Co2Cu5 (C2/m)

The starting structure is that of Cu (Fm-3m), with 2/7 of the Cu replaced by Co in one ordered arrangement.

Method
The geometry is from PBEsol (420 eV cutoff) under symmetry constraints. Single-point runs followed with the hybrid HSE06. Values from the machine-learned potential PET-OMat-S and r2SCAN follow a separate relaxation.

Computing times, on virtual CPUs of a shared AMD EPYC server
Method | k-points | One run
PBEsol | 16×16×5 | 96 s on 2 CPUs
r2SCAN | 16×16×5 | 1.9 min on 2 CPUs
HSE06 | 15×15×5 | 2.4 min on 16 CPUs
PET-OMat-S | n/a | under 1 s on 1 CPU
PBEsol+DMFT (w2dynamics) | 14×14×4 | not given
One run is the wall time to compute the 7-atom cell from scratch, at fixed geometry with those k-points, plus any analysis of its bands, orbitals and charges, which differs between methods. DMFT's k-points and times are for primitive cells, which can have fewer atoms, and one run covers its bands and all the iterations of its loop.

HSE06 tends to make a metal's bands too wide and its moments too large, so a GGA is often nearer to measurement. The density of states is a broadened average over interpolated bands, and can be 20% or more from the value at the Fermi level itself. Bulk Co2Cu5 was computed with parallel spins. At its relaxed geometry under PBEsol, one antiparallel start ends within 15 meV per magnetic atom, so the true order is left open. A review of the runs doubts the formation energy, spin moment per atom and density of states from HSE06, as the run may have ended in a false, metastable or unconverged electronic or spin state.

Structure
{"space_group": "C2/m (No. 12)", "abc_angstrom": [8.235, 2.481, 7.611], "angles": [90, 96.13, 90], "sites": [["Co", "4i", 0.1432, 0, 0.5629], ["Cu", "2a", 0, 0, 0], ["Cu", "4i", 0.5694, 0, 0.2855], ["Cu", "4i", 0.2859, 0, 0.1462]]}

Stability
At 0 K, PBEsol finds no imaginary vibration at the zone centre. In PBEsol it is unstable against its elements.

Properties
Formation energy (eV/atom): PBEsol gives 0.085, PET-OMat-S gives 0.081, r2SCAN gives 0.080
Spin moment per atom (μB): PBEsol gives 0.43, HSE06 gives 0.54, r2SCAN gives 0.50
Volume per atom (Å³): PBEsol gives 11.04, PET-OMat-S gives 11.52, r2SCAN gives 11.28
Bulk modulus (GPa): PBEsol gives 184, PET-OMat-S gives 156
Density of states at E_F (states/eV per atom): PBEsol gives 0.67, HSE06 gives 0.28, r2SCAN gives 0.50
Shear modulus (GPa): PBEsol gives 72, PET-OMat-S gives 59
Debye temperature from elasticity (K): PBEsol gives 416, PET-OMat-S gives 380

It has no band gap in PBEsol, and the states at the Fermi level are mainly Co d. It has none in HSE06 either. Dynamical mean-field theory (PBEsol+DMFT in w2dynamics; U = 7.3 eV and J = 0.88 eV on Co d) describes the paramagnet at 600 K. Such results depend on U and J. The paramagnet is a Fermi liquid. It has a mass enhancement of 2.2 and unscreened d moments of up to 0.8 μB.